TaRuGe (Pnma)

This crystal was derived from HfRuGe (P-62m) by relaxing it anew from a structure of space group Pnma, then replacing Hf by Ta.

How was it computed?
We optimised the atoms and lattice with plane-wave r2SCAN in our DFT code, keeping the symmetry. For comparison we relaxed it with the hybrid HSE06 (our DFT code), the machine-learned potential PET-OMAD-S and the hybrid HISS (our DFT code).

Computing times, on virtual CPUs of a shared AMD EPYC server
Method | k-points | One run
r2SCAN (our DFT code) | 5×8×5 | 70 s on 1 CPU
r2SCAN (VASP) | 5×8×5 | not given
r2SCAN+SOC (our DFT code) | 5×8×5 | 1.7 min on 2 CPUs
HSE06 (our DFT code) | 5×8×5 | 65 s on 8 CPUs
HISS (our DFT code) | 5×8×5 | 65 s on 8 CPUs
PET-OMAD-S | n/a | under 1 s on 1 CPU
One run is the wall time to compute the 12-atom cell from scratch, at fixed geometry with those k-points, plus any analysis of its bands, orbitals and charges, which differs between methods.

HSE06 tends to make a metal's bands too wide and its moments too large, so a GGA is often nearer to measurement. HISS tends to make a metal's bands too wide and its moments too large, so a GGA is often nearer to measurement. HISS is a doubly range-separated hybrid on PBE, with exact exchange only at middle range. The density of states is a broadened average over interpolated bands, and can be 20% or more from the value at the Fermi level itself.

Where are the atoms?
The crystal is orthorhombic (Pnma). Its primitive cell in extended XYZ format, in Å:
12
Lattice="0 0 6.3062 3.9578 0 0 0 7.3631 0" pbc="T T T"
Ge 0.989 2.802 4.814
Ge 2.968 4.561 1.492
Ge 2.968 6.483 4.645
Ge 0.989 0.88 1.661
Ru 0.989 0.453 4.103
Ru 2.968 6.91 2.203
Ru 2.968 4.135 5.356
Ru 0.989 3.228 0.95
Ta 0.989 5.086 3.294
Ta 2.968 2.277 3.012
Ta 2.968 1.404 6.165
Ta 0.989 5.959 0.141

What does the calculation predict?
Property | r2SCAN | HSE06 | PET-OMAD-S | HISS
Formation energy (eV/atom) | −0.399 | −0.528 | −0.429 | n/a
Volume per atom (Å³) | 15.31 | 15.24 | 15.08 | 15.07
Bulk modulus (GPa) | n/a | n/a | 223 | n/a
Density of states within 0.4 eV of E_F (states/eV per atom) | 0.57 | 0.44 | n/a | 0.40

It has no band gap in r2SCAN, and the states at the Fermi level are mainly Ta d and Ru d. It has none in HSE06 or HISS either.

What is known of its stability?
At 0 K, PET-OMAD-S finds no imaginary vibration in a supercell of 48 atoms.